Relaxed structures: Cd2HgZnTe4

In Cd2HgZnTe4, every Te atom was replaced by S or Se. Each began in the structure of Cd2HgZnTe4, and the atoms and the lattice relaxed within its symmetry.

Cd2HgZnTe4 (Cm), relaxed in WC (SIESTA):
{"group": "Cm", "cell": {"a": 15.105, "b": 4.553, "c": 7.897, "beta": 99.98}, "sites": [["Cd", "2a", 0.25, 0.5, 0.2481], ["Cd", "2a", 0.4969, 0.5, 0.9942], ["Hg", "2a", 0.001, 0.5, 0.5055], ["Te", "2a", 0.0604, 0.5, 0.1855], ["Te", "2a", 0.0723, 0, 0.6926], ["Te", "2a", 0.307, 0.5, 0.9229], ["Te", "2a", 0.3107, 0, 0.4497], ["Zn", "2a", 0.2517, 0, 0.7514]]}

Cd2HgZnS4 (Cm), relaxed in HSE06 (our DFT code):
{"group": "Cm", "cell": {"a": 13.563, "b": 4.075, "c": 7.083, "beta": 99.86}, "sites": [["Cd", "2a", 0.2502, 0.5, 0.2485], ["Cd", "2a", 0.4952, 0.5, 0.9932], ["Hg", "2a", 0.0019, 0.5, 0.5068], ["S", "2a", 0.0602, 0.5, 0.1848], ["S", "2a", 0.0753, 0, 0.6952], ["S", "2a", 0.3051, 0.5, 0.9183], ["S", "2a", 0.3107, 0, 0.4536], ["Zn", "2a", 0.2513, 0, 0.7496]]}

Cd2HgZnS4 (Cm), relaxed in PBEsol (our DFT code):
{"group": "Cm", "cell": {"a": 13.428, "b": 4.03, "c": 7.009, "beta": 99.82}, "sites": [["Cd", "2a", 0.0051, 0, 0.0072], ["Cd", "2a", 0.2497, 0, 0.7524], ["Hg", "2a", 0.4986, 0, 0.4925], ["S", "2a", 0.1899, 0.5, 0.5459], ["S", "2a", 0.1951, 0, 0.083], ["S", "2a", 0.4236, 0.5, 0.3036], ["S", "2a", 0.4398, 0, 0.8153], ["Zn", "2a", 0.2483, 0.5, 0.2501]]}

Cd2HgZnS4 (Cm), relaxed in r2SCAN (our DFT code):
{"group": "Cm", "cell": {"a": 13.546, "b": 4.061, "c": 7.069, "beta": 99.78}, "sites": [["Cd", "2a", 0.0052, 0, 0.0075], ["Cd", "2a", 0.2498, 0, 0.7524], ["Hg", "2a", 0.4986, 0, 0.4923], ["S", "2a", 0.1899, 0.5, 0.5453], ["S", "2a", 0.1952, 0, 0.0835], ["S", "2a", 0.423, 0.5, 0.3032], ["S", "2a", 0.4398, 0, 0.8154], ["Zn", "2a", 0.2484, 0.5, 0.2503]]}

Cd2HgZnS4 (Cm), relaxed in WC (SIESTA):
{"group": "Cm", "cell": {"a": 13.52, "b": 4.059, "c": 7.057, "beta": 99.86}, "sites": [["Cd", "2a", 0.0046, 0, 0.0073], ["Cd", "2a", 0.25, 0, 0.7525], ["Hg", "2a", 0.4986, 0, 0.4931], ["S", "2a", 0.1902, 0.5, 0.547], ["S", "2a", 0.1945, 0, 0.0814], ["S", "2a", 0.4241, 0.5, 0.3036], ["S", "2a", 0.4397, 0, 0.816], ["Zn", "2a", 0.2483, 0.5, 0.2492]]}

Cd2HgZnSe4 (Cm), relaxed in HSE06 (our DFT code):
{"group": "Cm", "cell": {"a": 14.17, "b": 4.263, "c": 7.405, "beta": 99.88}, "sites": [["Cd", "2a", 0.2504, 0.5, 0.2487], ["Cd", "2a", 0.4955, 0.5, 0.9941], ["Hg", "2a", 0.0018, 0.5, 0.5064], ["Se", "2a", 0.0604, 0.5, 0.1851], ["Se", "2a", 0.0741, 0, 0.6945], ["Se", "2a", 0.3055, 0.5, 0.9195], ["Se", "2a", 0.3108, 0, 0.4522], ["Zn", "2a", 0.2513, 0, 0.7496]]}

Cd2HgZnSe4 (Cm), relaxed in SOGGA11 (VASP):
{"group": "Cm", "cell": {"a": 14.587, "b": 4.385, "c": 7.624, "beta": 99.84}, "sites": [["Cd", "2a", 0.2501, 0.5, 0.2506], ["Cd", "2a", 0.4951, 0.5, 0.9931], ["Hg", "2a", 0.0032, 0.5, 0.5052], ["Se", "2a", 0.0603, 0.5, 0.1837], ["Se", "2a", 0.0746, 0, 0.6944], ["Se", "2a", 0.3048, 0.5, 0.919], ["Se", "2a", 0.3114, 0, 0.4547], ["Zn", "2a", 0.2507, 0, 0.7493]]}

Cd2HgZnSe4 (Cm), relaxed in WC (SIESTA):
{"group": "Cm", "cell": {"a": 14.168, "b": 4.261, "c": 7.394, "beta": 99.96}, "sites": [["Cd", "2a", 0.0043, 0, 0.007], ["Cd", "2a", 0.2501, 0, 0.7522], ["Hg", "2a", 0.4987, 0, 0.4936], ["Se", "2a", 0.1901, 0.5, 0.5486], ["Se", "2a", 0.194, 0, 0.0795], ["Se", "2a", 0.4252, 0.5, 0.3046], ["Se", "2a", 0.4398, 0, 0.816], ["Zn", "2a", 0.2478, 0.5, 0.2485]]}
